Relaxed structures: WCS

Hydrostatic pressure was applied to WCS. The atoms and the lattice relaxed at each pressure.

WCS (C2/m), unstable to distortion according to a learned potential, relaxed in PBE (VASP):
{"group": "C2/m", "cell": {"a": 8.392, "b": 3.09, "c": 6.533, "beta": 122.13}, "sites": [["C", "4i", 0.0973, 0, 0.0259], ["S", "4i", 0.0947, 0.5, 0.3979], ["W", "4i", 0.1899, 0, 0.7693]]}

WCS (C2/m), at 2.5 GPa, relaxed in r2SCAN (VASP):
{"group": "C2/m", "cell": {"a": 8.311, "b": 3.083, "c": 6.505, "beta": 122.17}, "sites": [["C", "4i", 0.0987, 0, 0.0263], ["S", "4i", 0.0943, 0.5, 0.3977], ["W", "4i", 0.1892, 0, 0.7669]]}

WCS (C2/m), at 2.5 GPa, relaxed in PBE (VASP):
{"group": "C2/m", "cell": {"a": 8.375, "b": 3.079, "c": 6.503, "beta": 122.17}, "sites": [["C", "4i", 0.0972, 0, 0.0259], ["S", "4i", 0.0949, 0.5, 0.398], ["W", "4i", 0.1897, 0, 0.7684]]}

WCS (C2/m), at 5 GPa, relaxed in r2SCAN (VASP):
{"group": "C2/m", "cell": {"a": 8.297, "b": 3.072, "c": 6.477, "beta": 122.2}, "sites": [["C", "4i", 0.0986, 0, 0.0263], ["S", "4i", 0.0945, 0.5, 0.3978], ["W", "4i", 0.189, 0, 0.7661]]}

WCS (C2/m), at 5 GPa, relaxed in PBE (VASP):
{"group": "C2/m", "cell": {"a": 8.36, "b": 3.067, "c": 6.475, "beta": 122.19}, "sites": [["C", "4i", 0.0971, 0, 0.0258], ["S", "4i", 0.095, 0.5, 0.3979], ["W", "4i", 0.1895, 0, 0.7676]]}

WCS (C2/m), at 7.5 GPa, relaxed in r2SCAN (VASP):
{"group": "C2/m", "cell": {"a": 8.282, "b": 3.061, "c": 6.451, "beta": 122.22}, "sites": [["C", "4i", 0.0984, 0, 0.0262], ["S", "4i", 0.0946, 0.5, 0.3978], ["W", "4i", 0.1889, 0, 0.7655]]}

WCS (C2/m), at 7.5 GPa, relaxed in PBE (VASP):
{"group": "C2/m", "cell": {"a": 8.344, "b": 3.056, "c": 6.448, "beta": 122.22}, "sites": [["C", "4i", 0.097, 0, 0.0258], ["S", "4i", 0.0951, 0.5, 0.3978], ["W", "4i", 0.1893, 0, 0.7669]]}

WCS (C2/m), at 10 GPa, relaxed in r2SCAN (VASP):
{"group": "C2/m", "cell": {"a": 8.268, "b": 3.051, "c": 6.427, "beta": 122.25}, "sites": [["C", "4i", 0.0984, 0, 0.0262], ["S", "4i", 0.0948, 0.5, 0.3978], ["W", "4i", 0.1887, 0, 0.7649]]}

WCS (C2/m), at 10 GPa, relaxed in PBE (VASP):
{"group": "C2/m", "cell": {"a": 8.329, "b": 3.046, "c": 6.423, "beta": 122.24}, "sites": [["C", "4i", 0.097, 0, 0.0258], ["S", "4i", 0.0952, 0.5, 0.3976], ["W", "4i", 0.1891, 0, 0.7663]]}
